Relaxed structures: Zn3STe2

In Zn3STe2, every Zn atom was replaced by Mn or Pb. Each began in the structure of Zn3STe2, and the atoms and the lattice relaxed within its symmetry.

Zn3STe2 (P3m1), relaxed in LDA (SIESTA):
{"group": "P3m1", "cell": {"a": 4.116, "c": 20.338}, "sites": [["S", "1b", "1/3", "2/3", 0.1206], ["S", "1b", "1/3", "2/3", 0.798], ["Te", "1b", "1/3", "2/3", 0.4572], ["Te", "1c", "2/3", "1/3", 0.2797], ["Te", "1c", "2/3", "1/3", 0.6345], ["Te", "1c", "2/3", "1/3", 0.957], ["Zn", "1b", "1/3", "2/3", 0.0068], ["Zn", "1b", "1/3", "2/3", 0.3288], ["Zn", "1b", "1/3", "2/3", 0.6842], ["Zn", "1c", "2/3", "1/3", 0.1499], ["Zn", "1c", "2/3", "1/3", 0.5061], ["Zn", "1c", "2/3", "1/3", 0.8273]]}

Mn3STe2 (P3m1), held on the lattice of Zn3STe2, spin-polarized, relaxed in PBEsol (VASP):
{"group": "P3m1", "cell": {"a": 4.127, "c": 20.333}, "sites": [["Mn", "1b", "1/3", "2/3", 0.0085], ["Mn", "1b", "1/3", "2/3", 0.3273], ["Mn", "1b", "1/3", "2/3", 0.6917], ["Mn", "1c", "2/3", "1/3", 0.1396], ["Mn", "1c", "2/3", "1/3", 0.5104], ["Mn", "1c", "2/3", "1/3", 0.8205], ["S", "1b", "1/3", "2/3", 0.1227], ["S", "1b", "1/3", "2/3", 0.8052], ["Te", "1b", "1/3", "2/3", 0.4565], ["Te", "1c", "2/3", "1/3", 0.2736], ["Te", "1c", "2/3", "1/3", 0.6389], ["Te", "1c", "2/3", "1/3", 0.9552]]}
